Relaxed structures: InGaZnO4

In InGaZnO4, one O atom in 16 (next to 1 Ga and 3 Zn) was replaced by N or F. All runs used one cell of 28 atoms, in which the atoms and the lattice relaxed.

N substituting for O (next to 1 Ga and 3 Zn) in InGaZnO4 (R3m), 1 in 16, spin-polarized, relaxed in PBE (VASP):
{"group": "R3m", "cell": {"a": 6.716, "c": 26.239}, "sites": [["Ga", "3a", 0, 0, 0.2126], ["Ga", "9b", 0.0008, 0.5004, 0.2133], ["In", "3a", 0, 0, 0.9978], ["In", "9b", 0.1668, 0.3335, 0.3297], ["N", "3a", 0, 0, 0.137], ["O", "3a", 0, 0, 0.2881], ["O", "3a", 0, 0, 0.7045], ["O", "3a", 0, 0, 0.8778], ["O", "9b", 0.002, 0.501, 0.1361], ["O", "9b", 0.168, 0.336, 0.0378], ["O", "9b", 0.1681, 0.3362, 0.6225], ["O", "9b", 0.1692, 0.3385, 0.2137], ["Zn", "3a", 0, 0, 0.781], ["Zn", "9b", 0.0049, 0.5025, 0.7808]]}

F substituting for O (next to 1 Ga and 3 Zn) in InGaZnO4 (R3m), 1 in 16, relaxed in PBE (VASP):
{"group": "R3m", "cell": {"a": 6.75, "c": 26.515}, "sites": [["F", "3a", 0, 0, 0.1285], ["Ga", "3a", 0, 0, 0.2217], ["Ga", "9b", 0.1672, 0.3344, 0.5469], ["In", "3a", 0, 0, 0.9962], ["In", "9b", 0.1684, 0.3367, 0.3321], ["O", "3a", 0, 0, 0.2929], ["O", "3a", 0, 0, 0.7061], ["O", "3a", 0, 0, 0.8787], ["O", "9b", 0.0024, 0.5012, 0.7051], ["O", "9b", 0.0041, 0.5021, 0.2884], ["O", "9b", 0.0117, 0.5058, 0.8755], ["O", "9b", 0.1673, 0.3345, 0.4704], ["Zn", "3a", 0, 0, 0.7817], ["Zn", "9b", 0.1784, 0.3567, 0.113]]}
